Hexagonal Rb2UF6 from first principles

Rb2UF6 was derived from Na2UF6 (P321) by replacing Na by K, then replacing K by Rb.

We optimised the atoms and lattice with plane-wave PBEsol in our DFT code, keeping the symmetry. For comparison we relaxed it with the hybrid HSE06 (VASP).

Computing times, on virtual CPUs of a shared AMD EPYC server
Method | k-points | One run
PBEsol (our DFT code) | 5×5×7 | 77 s on 1 CPU
r2SCAN (our DFT code) | 5×5×7 | 96 s on 1 CPU
HISS (our DFT code) | 3×3×4 | 2.1 min on 2 CPUs
HSE06 (VASP) | 3×3×4 | not given
One run is the wall time to compute the 9-atom cell from scratch, at fixed geometry with those k-points, plus any analysis of its bands, orbitals and charges, which differs between methods. Semilocal runs correct the energies, forces and stresses of HISS (our DFT code) and HSE06 (VASP) for a coarse k-mesh, and a single run's time leaves them out.

In compounds of U, Np and Pu the orbital moment opposes the spin and is usually the larger, so a spin moment doesn't compare with a measured moment. Spin-orbit coupling is strong in a 5f shell, and a method leaves it out unless its name or settings say otherwise. Spin-orbit coupling splits 5f bands by about 1 eV, so the gaps, masses and densities of states of a method without it are rough. PBEsol: Without a Hubbard U, the 5f levels lie too near the Fermi level, and PBEsol's volumes for magnetic 5f compounds are typically 4 to 5% below the measured ones. HSE06: A partly filled 5f shell can settle in one of several states, which need not be the lowest, nor the same in every cell. The HSE06 k-mesh is coarse, which can put its gap about 0.1 eV off. Bulk Rb2UF6 was computed with parallel spins. At its relaxed geometry under PBEsol, the lower of two antiparallel starts ends within 15 meV per magnetic atom, so the true order is left open.

{"space_group": "P-62m (No. 189)", "abc_angstrom": [6.813, 6.813, 3.705], "angles": [90, 90, 120], "sites": [["F", "3g", 0, 0.2182, 0.5], ["F", "3f", 0, 0.6697, 0], ["Rb", "2d", 0.3333, 0.6667, 0.5], ["U", "1a", 0, 0, 0]]}

Method | Band gap (eV) | Formation energy (eV/atom) | Spin moment per atom (μB) | Volume per atom (Å³)
PBEsol | 0.13 | −3.248 | 0.22 | 16.55
HSE06 | 3.54 | −3.626 | 0.22 | 17.08

The PBEsol gap is so narrow that the bands may be crossed or inverted. The hybrid HISS in our DFT code disagrees on the band gap, giving 5.29 eV.

At 0 K, PBEsol finds no imaginary vibration at the zone centre.